Relaxed structures: MgTi2C

Shear strain was applied to MgTi2C between [11-20] and [0001]. The strain is the decrease of the right angle between them, in hundredths of a radian. Indices refer to the conventional cell of the ordered crystal (R-3m). Only the atoms relaxed in the strained cells.

MgTi2C (R-3m), relaxed in PBEsol (VASP):
{"group": "R-3m", "cell": {"a": 3.069, "c": 22.108}, "sites": [["C", "3b", 0, 0, 0.5], ["Mg", "3a", 0, 0, 0], ["Ti", "6c", 0, 0, 0.2171]]}

MgTi2C (R-3m), +1.8% shear strain between [11-20] and [0001], relaxed in r2SCAN (VASP):
{"group": "P-1", "cell": {"a": 3.091, "b": 3.091, "c": 7.612, "alpha": 89.5, "beta": 78.8, "gamma": 60.0}, "sites": [["C", "1g", 0, 0.5, 0.5], ["Mg", "1a", 0, 0, 0], ["Ti", "2i", 0.4281, 0.789, 0.3483]]}

MgTi2C (R-3m), +1.8% shear strain between [11-20] and [0001], relaxed in PBEsol (VASP):
{"group": "P-1", "cell": {"a": 3.069, "b": 3.069, "c": 7.553, "alpha": 89.5, "beta": 78.79, "gamma": 60.0}, "sites": [["C", "1g", 0, 0.5, 0.5], ["Mg", "1a", 0, 0, 0], ["Ti", "2i", 0.4281, 0.7889, 0.3487]]}

MgTi2C (R-3m), +3.6% shear strain between [11-20] and [0001], relaxed in r2SCAN (VASP):
{"group": "P-1", "cell": {"a": 3.091, "b": 3.091, "c": 7.585, "alpha": 88.99, "beta": 79.27, "gamma": 60.01}, "sites": [["C", "1g", 0, 0.5, 0.5], ["Mg", "1a", 0, 0, 0], ["Ti", "2i", 0.4222, 0.7948, 0.3483]]}

MgTi2C (R-3m), +3.6% shear strain between [11-20] and [0001], relaxed in PBEsol (VASP):
{"group": "P-1", "cell": {"a": 3.069, "b": 3.069, "c": 7.527, "alpha": 88.99, "beta": 79.26, "gamma": 60.01}, "sites": [["C", "1g", 0, 0.5, 0.5], ["Mg", "1a", 0, 0, 0], ["Ti", "2i", 0.4221, 0.7947, 0.3487]]}

MgTi2C (R-3m), +5.4% shear strain between [11-20] and [0001], relaxed in r2SCAN (VASP):
{"group": "P-1", "cell": {"a": 3.091, "b": 3.091, "c": 7.56, "alpha": 88.48, "beta": 79.75, "gamma": 60.02}, "sites": [["C", "1g", 0, 0.5, 0.5], ["Mg", "1a", 0, 0, 0], ["Ti", "2i", 0.4165, 0.8004, 0.3483]]}

MgTi2C (R-3m), +5.4% shear strain between [11-20] and [0001], relaxed in PBEsol (VASP):
{"group": "P-1", "cell": {"a": 3.07, "b": 3.07, "c": 7.501, "alpha": 88.48, "beta": 79.74, "gamma": 60.02}, "sites": [["C", "1g", 0, 0.5, 0.5], ["Mg", "1a", 0, 0, 0], ["Ti", "2i", 0.4164, 0.8005, 0.3487]]}
